Relaxed structures: FeIrNiGa

In FeIrNiGa, every Ni atom was replaced by Mn, Pd or Pt. Each began in the structure of FeIrNiGa, and the atoms and the lattice relaxed within its symmetry.

FeIrNiGa (F-43m), spin-polarized, unstable to distortion according to a learned potential, relaxed in PBEsol (our DFT code):
{"group": "F-43m", "cell": {"a": 5.858}, "sites": [["Fe", "4a", 0, 0, 0], ["Ga", "4b", 0, 0, 0.5], ["Ir", "4d", 0.25, 0.25, 0.75], ["Ni", "4c", 0.25, 0.25, 0.25]]}

FeIrNiGa (F-43m), spin-polarized, unstable to distortion according to a learned potential, relaxed in TM (VASP):
{"group": "F-43m", "cell": {"a": 5.87}, "sites": [["Fe", "4a", 0, 0, 0], ["Ga", "4b", 0, 0, 0.5], ["Ir", "4d", 0.25, 0.25, 0.75], ["Ni", "4c", 0.25, 0.25, 0.25]]}

FeIrNiGa (F-43m), spin-polarized, unstable to distortion according to a learned potential, relaxed in r2SCAN+rVV10 (our DFT code):
{"group": "F-43m", "cell": {"a": 5.878}, "sites": [["Fe", "4a", 0, 0, 0], ["Ga", "4b", 0, 0, 0.5], ["Ir", "4d", 0.25, 0.25, 0.75], ["Ni", "4c", 0.25, 0.25, 0.25]]}

FeIrNiGa (F-43m), spin-polarized, unstable to distortion according to a learned potential, relaxed in HSE12s (our DFT code) (doubtful):
{"group": "F-43m", "cell": {"a": 5.991}, "sites": [["Fe", "4a", 0, 0, 0], ["Ga", "4b", 0, 0, 0.5], ["Ir", "4d", 0.25, 0.25, 0.75], ["Ni", "4c", 0.25, 0.25, 0.25]]}

FeIrNiGa (F-43m), spin-polarized, unstable to distortion according to a learned potential, relaxed in HSE06 (our DFT code) (doubtful):
{"group": "F-43m", "cell": {"a": 5.96}, "sites": [["Fe", "4a", 0, 0, 0], ["Ga", "4b", 0, 0, 0.5], ["Ir", "4d", 0.25, 0.25, 0.75], ["Ni", "4c", 0.25, 0.25, 0.25]]}

FeIrMnGa (F-43m), spin-polarized, relaxed in TM (VASP):
{"group": "F-43m", "cell": {"a": 5.925}, "sites": [["Fe", "4a", 0, 0, 0], ["Ga", "4b", 0, 0, 0.5], ["Ir", "4d", 0.25, 0.25, 0.75], ["Mn", "4c", 0.25, 0.25, 0.25]]}

FeIrMnGa (F-43m), spin-polarized, relaxed in r2SCAN+rVV10 (our DFT code):
{"group": "F-43m", "cell": {"a": 5.981}, "sites": [["Fe", "4a", 0, 0, 0], ["Ga", "4b", 0, 0, 0.5], ["Ir", "4d", 0.25, 0.25, 0.75], ["Mn", "4c", 0.25, 0.25, 0.25]]}

FeIrMnGa (F-43m), spin-polarized, relaxed in HSE12s (our DFT code):
{"group": "F-43m", "cell": {"a": 6.131}, "sites": [["Fe", "4a", 0, 0, 0], ["Ga", "4b", 0, 0, 0.5], ["Ir", "4d", 0.25, 0.25, 0.75], ["Mn", "4c", 0.25, 0.25, 0.25]]}

FeIrMnGa (F-43m), spin-polarized, relaxed in HSE06 (our DFT code):
{"group": "F-43m", "cell": {"a": 6.079}, "sites": [["Fe", "4a", 0, 0, 0], ["Ga", "4b", 0, 0, 0.5], ["Ir", "4d", 0.25, 0.25, 0.75], ["Mn", "4c", 0.25, 0.25, 0.25]]}

FeIrPdGa (F-43m), spin-polarized, unstable to distortion according to a learned potential, relaxed in PBEsol (our DFT code):
{"group": "F-43m", "cell": {"a": 6.015}, "sites": [["Fe", "4a", 0, 0, 0], ["Ga", "4b", 0, 0, 0.5], ["Ir", "4d", 0.25, 0.25, 0.75], ["Pd", "4c", 0.25, 0.25, 0.25]]}

FeIrPdGa (F-43m), spin-polarized, unstable to distortion according to a learned potential, relaxed in TM (VASP):
{"group": "F-43m", "cell": {"a": 6.028}, "sites": [["Fe", "4a", 0, 0, 0], ["Ga", "4b", 0, 0, 0.5], ["Ir", "4d", 0.25, 0.25, 0.75], ["Pd", "4c", 0.25, 0.25, 0.25]]}

FeIrPdGa (F-43m), spin-polarized, unstable to distortion according to a learned potential, relaxed in r2SCAN+rVV10 (our DFT code):
{"group": "F-43m", "cell": {"a": 6.038}, "sites": [["Fe", "4a", 0, 0, 0], ["Ga", "4b", 0, 0, 0.5], ["Ir", "4d", 0.25, 0.25, 0.75], ["Pd", "4c", 0.25, 0.25, 0.25]]}

FeIrPdGa (F-43m), spin-polarized, unstable to distortion according to a learned potential, relaxed in HSE12s (our DFT code):
{"group": "F-43m", "cell": {"a": 6.078}, "sites": [["Fe", "4a", 0, 0, 0], ["Ga", "4b", 0, 0, 0.5], ["Ir", "4d", 0.25, 0.25, 0.75], ["Pd", "4c", 0.25, 0.25, 0.25]]}

FeIrPdGa (F-43m), spin-polarized, unstable to distortion according to a learned potential, relaxed in HSE06 (our DFT code):
{"group": "F-43m", "cell": {"a": 6.074}, "sites": [["Fe", "4a", 0, 0, 0], ["Ga", "4b", 0, 0, 0.5], ["Ir", "4d", 0.25, 0.25, 0.75], ["Pd", "4c", 0.25, 0.25, 0.25]]}

FeIrPtGa (F-43m), spin-polarized, unstable to distortion according to a learned potential, relaxed in PBEsol (our DFT code):
{"group": "F-43m", "cell": {"a": 6.038}, "sites": [["Fe", "4a", 0, 0, 0], ["Ga", "4b", 0, 0, 0.5], ["Ir", "4d", 0.25, 0.25, 0.75], ["Pt", "4c", 0.25, 0.25, 0.25]]}

FeIrPtGa (F-43m), spin-polarized, unstable to distortion according to a learned potential, relaxed in TM (VASP):
{"group": "F-43m", "cell": {"a": 6.047}, "sites": [["Fe", "4a", 0, 0, 0], ["Ga", "4b", 0, 0, 0.5], ["Ir", "4d", 0.25, 0.25, 0.75], ["Pt", "4c", 0.25, 0.25, 0.25]]}

FeIrPtGa (F-43m), spin-polarized, unstable to distortion according to a learned potential, relaxed in r2SCAN+rVV10 (our DFT code):
{"group": "F-43m", "cell": {"a": 6.058}, "sites": [["Fe", "4a", 0, 0, 0], ["Ga", "4b", 0, 0, 0.5], ["Ir", "4d", 0.25, 0.25, 0.75], ["Pt", "4c", 0.25, 0.25, 0.25]]}

FeIrPtGa (F-43m), spin-polarized, unstable to distortion according to a learned potential, relaxed in HSE12s (our DFT code) (doubtful):
{"group": "F-43m", "cell": {"a": 6.104}, "sites": [["Fe", "4a", 0, 0, 0], ["Ga", "4b", 0, 0, 0.5], ["Ir", "4d", 0.25, 0.25, 0.75], ["Pt", "4c", 0.25, 0.25, 0.25]]}

FeIrPtGa (F-43m), spin-polarized, unstable to distortion according to a learned potential, relaxed in HSE06 (our DFT code):
{"group": "F-43m", "cell": {"a": 6.089}, "sites": [["Fe", "4a", 0, 0, 0], ["Ga", "4b", 0, 0, 0.5], ["Ir", "4d", 0.25, 0.25, 0.75], ["Pt", "4c", 0.25, 0.25, 0.25]]}

FeIrPtGa (F-43m), held on the lattice of FeIrNiGa, spin-polarized, relaxed in r2SCAN (our DFT code):
{"group": "F-43m", "cell": {"a": 5.897}, "sites": [["Fe", "4a", 0, 0, 0], ["Ga", "4b", 0, 0, 0.5], ["Ir", "4d", 0.25, 0.25, 0.75], ["Pt", "4c", 0.25, 0.25, 0.25]]}

FeIrPtGa (F-43m), held on the lattice of FeIrNiGa, spin-polarized, relaxed in PBEsol (our DFT code):
{"group": "F-43m", "cell": {"a": 5.858}, "sites": [["Fe", "4a", 0, 0, 0], ["Ga", "4b", 0, 0, 0.5], ["Ir", "4d", 0.25, 0.25, 0.75], ["Pt", "4c", 0.25, 0.25, 0.25]]}

FeIrPtGa (F-43m), held on the lattice of FeIrNiGa, spin-polarized, relaxed in TM (VASP):
{"group": "F-43m", "cell": {"a": 5.87}, "sites": [["Fe", "4a", 0, 0, 0], ["Ga", "4b", 0, 0, 0.5], ["Ir", "4d", 0.25, 0.25, 0.75], ["Pt", "4c", 0.25, 0.25, 0.25]]}

FeIrPtGa (F-43m), held on the lattice of FeIrNiGa, spin-polarized, relaxed in r2SCAN+rVV10 (our DFT code):
{"group": "F-43m", "cell": {"a": 5.878}, "sites": [["Fe", "4a", 0, 0, 0], ["Ga", "4b", 0, 0, 0.5], ["Ir", "4d", 0.25, 0.25, 0.75], ["Pt", "4c", 0.25, 0.25, 0.25]]}

FeIrPtGa (F-43m), held on the lattice of FeIrNiGa, spin-polarized, relaxed in HSE12s (our DFT code) (doubtful):
{"group": "F-43m", "cell": {"a": 5.99}, "sites": [["Fe", "4a", 0, 0, 0], ["Ga", "4b", 0, 0, 0.5], ["Ir", "4d", 0.25, 0.25, 0.75], ["Pt", "4c", 0.25, 0.25, 0.25]]}

FeIrPtGa (F-43m), held on the lattice of FeIrNiGa, spin-polarized, relaxed in HSE06 (our DFT code):
{"group": "F-43m", "cell": {"a": 5.96}, "sites": [["Fe", "4a", 0, 0, 0], ["Ga", "4b", 0, 0, 0.5], ["Ir", "4d", 0.25, 0.25, 0.75], ["Pt", "4c", 0.25, 0.25, 0.25]]}
